Ba3SrAg4Se6 (Cm)

This crystal was modelled from Ba2Ag2Se3 (C2/m) by replacing 25% of the Ba by Sr in an ordered pattern.

Method
HSE06: hybrid DFT (our DFT code), gave the structure
r2SCAN: meta-GGA DFT (our DFT code), relaxed for itself
HISS+SOC: hybrid DFT (our DFT code), at the HSE06 geometry

Computing times, on virtual CPUs of a shared AMD EPYC server
Method | k-points | One run
HSE06 (our DFT code) | 6×6×6 | 1.9 min on 16 CPUs
r2SCAN (our DFT code) | 6×6×6 | 5 min on 2 CPUs
r2SCAN+D3(BJ)-ATM (our DFT code) | 6×6×6 | 2 min on 6 CPUs
HISS+SOC (our DFT code) | 3×3×3 | 4.7 min on 12 CPUs
One run is the wall time to compute the 14-atom cell from scratch, at fixed geometry with those k-points, plus any analysis of its bands, orbitals and charges, which differs between methods.

HISS is a doubly range-separated hybrid on PBE, with exact exchange only at middle range.

Structure
The crystal is monoclinic (Cm). Its primitive cell in extended XYZ format, in Å:
14
Lattice="0 -4.3956 0 -8.1355 2.1978 0.0101 -1.246 2.1978 -10.9656" pbc="T T T"
Se -9.064 0 -9.256
Se -0.415 0 -1.826
Se -4.207 -2.198 -2.008
Se -5.127 2.198 -8.941
Se -6.773 0 -5.173
Se -2.596 0 -5.674
Ag -2.817 -2.198 -7.321
Ag -6.537 2.198 -3.615
Ag -4.926 0 -7.231
Ag -4.398 0 -3.662
Sr -1.505 -2.198 -3.728
Ba -7.876 2.198 -7.225
Ba -3.202 0 -10.479
Ba -6.227 0 -0.552

Properties
Property | HSE06 | r2SCAN | HISS+SOC
Band gap (eV) | 1.98 | 1.52 | 2.30
Formation energy (eV/atom) | −1.378 | −1.407 | n/a
Volume per atom (Å³) | 28.01 | 27.94 | n/a
Harmonic-mean electron mass (m_e) | n/a | 0.212 | n/a
Harmonic-mean hole mass (m_e) | n/a | 0.51 | n/a

In HSE06 the gap is direct. LDA in the program VASP disagrees on the band gap, giving 0.86 eV.

Stability
At 0 K, PBEsol in our DFT code finds no imaginary vibration at the zone centre. Its HSE06 energy of mixing from Ba2Ag2Se3 and Sr2Ag2Se3 in the C2/m structure is −8 meV/atom.